Relaxed structures: Te7O6F30

In Te7O6F30, every Te atom was replaced by S, Se or W. Each began in the structure of Te7O6F30, and the atoms and the lattice relaxed within its symmetry.

Te7O6F30 (R-3), relaxed in r2SCAN+rVV10:
{"group": "R-3", "cell": {"a": 8.507, "c": 27.097}, "sites": [["F", "18f", 0.0905, 0.5501, 0.4518], ["F", "18f", 0.0932, 0.2336, 0.2909], ["F", "18f", 0.0941, 0.5692, 0.1223], ["F", "18f", 0.1027, 0.8756, 0.1229], ["F", "18f", 0.1066, 0.5466, 0.288], ["O", "18f", 0.0967, 0.2147, 0.9601], ["Te", "3a", 0, 0, 0], ["Te", "18f", 0.0025, 0.677, 0.0818]]}

Te7O6F30 (R-3), relaxed in rVV10:
{"group": "R-3", "cell": {"a": 8.678, "c": 27.547}, "sites": [["F", "18f", 0.0917, 0.5502, 0.4522], ["F", "18f", 0.0935, 0.2328, 0.2911], ["F", "18f", 0.0941, 0.568, 0.1226], ["F", "18f", 0.1026, 0.8755, 0.1234], ["F", "18f", 0.1066, 0.5467, 0.2882], ["O", "18f", 0.1015, 0.2172, 0.9599], ["Te", "3a", 0, 0, 0], ["Te", "18f", 0.0021, 0.6763, 0.0819]]}

S7O6F30 (R-3), relaxed in rVV10:
{"group": "R-3", "cell": {"a": 8.302, "c": 25.167}, "sites": [["F", "18f", 0.0571, 0.243, 0.2941], ["F", "18f", 0.0597, 0.5838, 0.1184], ["F", "18f", 0.0638, 0.5276, 0.4425], ["F", "18f", 0.0769, 0.5249, 0.284], ["F", "18f", 0.0779, 0.864, 0.1205], ["O", "18f", 0.0931, 0.2013, 0.9619], ["S", "3a", 0, 0, 0], ["S", "18f", 0.0052, 0.3059, 0.9209]]}

Se7O6F30 (R-3), relaxed in rVV10:
{"group": "R-3", "cell": {"a": 8.486, "c": 26.445}, "sites": [["F", "18f", 0.078, 0.2368, 0.292], ["F", "18f", 0.078, 0.5399, 0.448], ["F", "18f", 0.0793, 0.5762, 0.1208], ["F", "18f", 0.0932, 0.8714, 0.1216], ["F", "18f", 0.0954, 0.5374, 0.2866], ["O", "18f", 0.1019, 0.214, 0.9612], ["Se", "3a", 0, 0, 0], ["Se", "18f", 0.0005, 0.3157, 0.9194]]}

W7O6F30 (R-3), relaxed in r2SCAN+rVV10:
{"group": "R-3", "cell": {"a": 8.561, "c": 27.07}, "sites": [["F", "18f", 0.0937, 0.5378, 0.4529], ["F", "18f", 0.0972, 0.5361, 0.7903], ["F", "18f", 0.0977, 0.8797, 0.6209], ["F", "18f", 0.0995, 0.8669, 0.2894], ["F", "18f", 0.1003, 0.2318, 0.4565], ["O", "18f", 0.069, 0.8634, 0.9595], ["W", "3a", 0, 0, 0], ["W", "18f", 0.0016, 0.664, 0.2503]]}

W7O6F30 (R-3), relaxed in rVV10:
{"group": "R-3", "cell": {"a": 8.723, "c": 27.489}, "sites": [["F", "18f", 0.0912, 0.5535, 0.4523], ["F", "18f", 0.0962, 0.5605, 0.7904], ["F", "18f", 0.0968, 0.2159, 0.6204], ["F", "18f", 0.098, 0.2333, 0.2897], ["F", "18f", 0.0984, 0.5648, 0.1235], ["O", "18f", 0.0647, 0.2037, 0.9596], ["W", "3a", 0, 0, 0], ["W", "18f", 0.0017, 0.3384, 0.2503]]}

W7O6F30 (R-3), held on the lattice of Te7O6F30, relaxed in r2SCAN+rVV10:
{"group": "R-3", "cell": {"a": 8.509, "c": 27.086}, "sites": [["F", "18f", 0.0956, 0.5563, 0.4532], ["F", "18f", 0.098, 0.5613, 0.7902], ["F", "18f", 0.0981, 0.2176, 0.6207], ["F", "18f", 0.1011, 0.5358, 0.956], ["F", "18f", 0.1012, 0.8702, 0.4566], ["O", "18f", 0.0709, 0.207, 0.9595], ["W", "3a", 0, 0, 0], ["W", "18f", 0.0017, 0.3312, 0.5835]]}

W7O6F30 (R-3), held on the lattice of Te7O6F30, relaxed in rVV10:
{"group": "R-3", "cell": {"a": 8.678, "c": 27.546}, "sites": [["F", "18f", 0.0926, 0.554, 0.4524], ["F", "18f", 0.0969, 0.5606, 0.7902], ["F", "18f", 0.097, 0.2157, 0.6204], ["F", "18f", 0.0993, 0.5645, 0.1235], ["F", "18f", 0.0996, 0.2329, 0.2895], ["O", "18f", 0.0664, 0.2049, 0.9596], ["W", "3a", 0, 0, 0], ["W", "18f", 0.0021, 0.3381, 0.2503]]}
